Relaxed structures: ZnGeN2

Films of ZnGeN2 with (010) faces were cut to different thicknesses. Each has the bulk's composition, and bare surfaces. The in-plane lattice was held at the bulk's, and all atoms relaxed.

The (010) surface of ZnGeN2 (Pna21), 6.4 Å film, relaxed in PBEsol (VASP):
16
Lattice="5.189 0 0 0 5.4472 0 0 0 17.9927" pbc="T T F"
N 3.189 2.231 6.402
N 0.776 0.373 6.715
Zn 5.058 2.118 6.734
Ge 2.532 0.668 6.882
Zn 2.605 3.18 8.059
N 3.358 5.025 8.111
Ge 0.039 4.983 8.177
N 0.594 3.21 8.265
N 0.594 0.487 9.728
Ge 0.039 2.26 9.816
Zn 2.605 0.457 9.934
N 3.358 2.301 9.882
Ge 2.532 3.392 11.111
N 0.776 3.097 11.277
Zn 5.058 4.841 11.259
N 3.189 4.954 11.591

The (010) surface of ZnGeN2 (Pna21), 12.8 Å film, relaxed in PBEsol (VASP):
32
Lattice="5.189 0 0 0 5.4472 0 0 0 24.4045" pbc="T T F"
N 3.173 2.265 6.411
N 0.76 0.393 6.706
Zn 5.043 2.14 6.735
Ge 2.515 0.694 6.859
Zn 2.601 3.189 8.112
N 3.346 5.043 8.09
Ge 0.027 5.005 8.174
N 0.584 3.235 8.274
N 0.574 0.503 9.714
Zn 2.607 0.436 9.829
Ge 0.011 2.283 9.794
N 3.332 2.342 9.87
N 0.742 3.07 11.306
Ge 2.608 3.118 11.391
Zn 0.015 4.971 11.402
N 3.174 4.892 11.5
N 3.174 2.169 12.905
Ge 2.608 0.394 13.014
Zn 0.015 2.247 13.002
N 0.742 0.346 13.099
N 3.332 5.065 14.534
Zn 2.607 3.159 14.575
Ge 0.011 5.007 14.611
N 0.574 3.227 14.691
N 0.584 0.512 16.13
Ge 0.027 2.281 16.23
Zn 2.601 0.465 16.293
N 3.346 2.32 16.314
Ge 2.515 3.418 17.546
N 0.76 3.117 17.698
Zn 5.043 4.863 17.669
N 3.173 4.988 17.994
